Relaxed structures: Nb2TaSiGe5

Biaxial strain was applied to Nb2TaSiGe5 in the (001) plane. Positive strain is tensile. Indices refer to the conventional cell of the ordered crystal (C2). The atoms and the rest of the lattice relaxed, so that the only stress is the imposed one.

Nb2TaSiGe5 (C2), -2.4% biaxial strain in the (001) plane, relaxed in r2SCAN:
{"group": "C2", "cell": {"a": 4.827, "b": 8.359, "c": 6.79, "beta": 90.08}, "sites": [["Ge", "2a", 0, 0.3378, 0], ["Ge", "4c", 0.242, 0.584, 0.6703], ["Ge", "4c", 0.2439, 0.4177, 0.3348], ["Nb", "4c", 0.2479, 0.7493, 0.329], ["Si", "2a", 0, 0.6607, 0], ["Ta", "2a", 0, 0.9995, 0]]}

Nb2TaSiGe5 (C2), -2.4% biaxial strain in the (001) plane, relaxed in PBEsol:
{"group": "C2", "cell": {"a": 4.796, "b": 8.302, "c": 6.775, "beta": 90.07}, "sites": [["Ge", "2a", 0, 0.3371, 0], ["Ge", "4c", 0.2428, 0.584, 0.67], ["Ge", "4c", 0.2447, 0.4176, 0.335], ["Nb", "4c", 0.2481, 0.7494, 0.3294], ["Si", "2a", 0, 0.6615, 0], ["Ta", "2a", 0, 0.9994, 0]]}

Nb2TaSiGe5 (C2), -2.4% biaxial strain in the (001) plane, relaxed in HSE06:
{"group": "C2", "cell": {"a": 4.812, "b": 8.331, "c": 6.768, "beta": 90.09}, "sites": [["Ge", "2a", 0, 0.3379, 0], ["Ge", "4c", 0.2421, 0.584, 0.6697], ["Ge", "4c", 0.2435, 0.4177, 0.3352], ["Nb", "4c", 0.2477, 0.7494, 0.3288], ["Si", "2a", 0, 0.6604, 0], ["Ta", "2a", 0, 0.9994, 0]]}

Nb2TaSiGe5 (C2), -1.2% biaxial strain in the (001) plane, relaxed in r2SCAN:
{"group": "C2", "cell": {"a": 4.886, "b": 8.462, "c": 6.76, "beta": 90.08}, "sites": [["Ge", "2a", 0, 0.338, 0], ["Ge", "4c", 0.2419, 0.5841, 0.6703], ["Ge", "4c", 0.244, 0.4177, 0.3348], ["Nb", "4c", 0.2476, 0.7493, 0.3289], ["Si", "2a", 0, 0.6604, 0], ["Ta", "2a", 0, 0.9995, 0]]}

Nb2TaSiGe5 (C2), -1.2% biaxial strain in the (001) plane, relaxed in PBEsol:
{"group": "C2", "cell": {"a": 4.855, "b": 8.404, "c": 6.744, "beta": 90.08}, "sites": [["Ge", "2a", 0, 0.3372, 0], ["Ge", "4c", 0.2427, 0.5842, 0.6699], ["Ge", "4c", 0.2448, 0.4175, 0.335], ["Nb", "4c", 0.2478, 0.7493, 0.3293], ["Si", "2a", 0, 0.6613, 0], ["Ta", "2a", 0, 0.9994, 0]]}

Nb2TaSiGe5 (C2), -1.2% biaxial strain in the (001) plane, relaxed in HSE06:
{"group": "C2", "cell": {"a": 4.871, "b": 8.434, "c": 6.74, "beta": 90.09}, "sites": [["Ge", "2a", 0, 0.338, 0], ["Ge", "4c", 0.242, 0.5842, 0.6697], ["Ge", "4c", 0.2437, 0.4176, 0.3352], ["Nb", "4c", 0.2474, 0.7493, 0.3287], ["Si", "2a", 0, 0.6603, 0], ["Ta", "2a", 0, 0.9994, 0]]}

Nb2TaSiGe5 (C2), +1.2% biaxial strain in the (001) plane, relaxed in r2SCAN:
{"group": "C2", "cell": {"a": 5.005, "b": 8.667, "c": 6.706, "beta": 90.08}, "sites": [["Ge", "2a", 0, 0.3382, 0], ["Ge", "4c", 0.2418, 0.5845, 0.6703], ["Ge", "4c", 0.2446, 0.4175, 0.3348], ["Nb", "4c", 0.2471, 0.749, 0.3287], ["Si", "2a", 0, 0.6602, 0], ["Ta", "2a", 0, 0.9995, 0]]}

Nb2TaSiGe5 (C2), +1.2% biaxial strain in the (001) plane, relaxed in PBEsol:
{"group": "C2", "cell": {"a": 4.973, "b": 8.608, "c": 6.69, "beta": 90.08}, "sites": [["Ge", "2a", 0, 0.3373, 0], ["Ge", "4c", 0.2428, 0.5847, 0.6699], ["Ge", "4c", 0.2454, 0.4173, 0.335], ["Nb", "4c", 0.2474, 0.7491, 0.3291], ["Si", "2a", 0, 0.6612, 0], ["Ta", "2a", 0, 0.9994, 0]]}

Nb2TaSiGe5 (C2), +1.2% biaxial strain in the (001) plane, relaxed in HSE06:
{"group": "C2", "cell": {"a": 4.99, "b": 8.639, "c": 6.688, "beta": 90.09}, "sites": [["Ge", "2a", 0, 0.3382, 0], ["Ge", "4c", 0.2419, 0.5846, 0.6697], ["Ge", "4c", 0.2442, 0.4174, 0.3352], ["Nb", "4c", 0.247, 0.7491, 0.3286], ["Si", "2a", 0, 0.6602, 0], ["Ta", "2a", 0, 0.9995, 0]]}

Nb2TaSiGe5 (C2), +2.4% biaxial strain in the (001) plane, relaxed in r2SCAN:
{"group": "C2", "cell": {"a": 5.065, "b": 8.77, "c": 6.681, "beta": 90.07}, "sites": [["Ge", "2a", 0, 0.3382, 0], ["Ge", "4c", 0.2419, 0.5848, 0.6703], ["Ge", "4c", 0.245, 0.4174, 0.3348], ["Nb", "4c", 0.2468, 0.7489, 0.3286], ["Si", "2a", 0, 0.6602, 0], ["Ta", "2a", 0, 0.9996, 0]]}

Nb2TaSiGe5 (C2), +2.4% biaxial strain in the (001) plane, relaxed in PBEsol:
{"group": "C2", "cell": {"a": 5.032, "b": 8.71, "c": 6.664, "beta": 90.07}, "sites": [["Ge", "2a", 0, 0.3372, 0], ["Ge", "4c", 0.2429, 0.5849, 0.6699], ["Ge", "4c", 0.2458, 0.4172, 0.335], ["Nb", "4c", 0.2471, 0.7489, 0.329], ["Si", "2a", 0, 0.6613, 0], ["Ta", "2a", 0, 0.9994, 0]]}

Nb2TaSiGe5 (C2), +2.4% biaxial strain in the (001) plane, relaxed in HSE06:
{"group": "C2", "cell": {"a": 5.049, "b": 8.741, "c": 6.664, "beta": 90.09}, "sites": [["Ge", "2a", 0, 0.3382, 0], ["Ge", "4c", 0.2419, 0.5848, 0.6698], ["Ge", "4c", 0.2446, 0.4173, 0.3352], ["Nb", "4c", 0.2467, 0.7489, 0.3285], ["Si", "2a", 0, 0.6603, 0], ["Ta", "2a", 0, 0.9995, 0]]}

Nb2TaSiGe5 (C2), +2.4% biaxial strain in the (001) plane, other dimensions held, relaxed in r2SCAN:
{"group": "C2", "cell": {"a": 5.065, "b": 8.77, "c": 6.733, "beta": 90.08}, "sites": [["Ge", "2a", 0, 0.3381, 0], ["Ge", "4c", 0.2421, 0.5848, 0.6704], ["Ge", "4c", 0.2451, 0.4173, 0.3348], ["Nb", "4c", 0.2469, 0.7489, 0.3285], ["Si", "2a", 0, 0.6604, 0], ["Ta", "2a", 0, 0.9996, 0]]}

Nb2TaSiGe5 (C2), +2.4% biaxial strain in the (001) plane, other dimensions held, relaxed in PBEsol:
{"group": "C2", "cell": {"a": 5.032, "b": 8.71, "c": 6.716, "beta": 90.08}, "sites": [["Ge", "2a", 0, 0.3372, 0], ["Ge", "4c", 0.2431, 0.5849, 0.67], ["Ge", "4c", 0.2459, 0.4171, 0.335], ["Nb", "4c", 0.2471, 0.7489, 0.3289], ["Si", "2a", 0, 0.6614, 0], ["Ta", "2a", 0, 0.9994, 0]]}

Nb2TaSiGe5 (C2), +2.4% biaxial strain in the (001) plane, other dimensions held, relaxed in HSE06:
{"group": "C2", "cell": {"a": 5.049, "b": 8.741, "c": 6.713, "beta": 90.1}, "sites": [["Ge", "2a", 0, 0.3381, 0], ["Ge", "4c", 0.2421, 0.5848, 0.6699], ["Ge", "4c", 0.2447, 0.4173, 0.3352], ["Nb", "4c", 0.2468, 0.7489, 0.3284], ["Si", "2a", 0, 0.6604, 0], ["Ta", "2a", 0, 0.9995, 0]]}
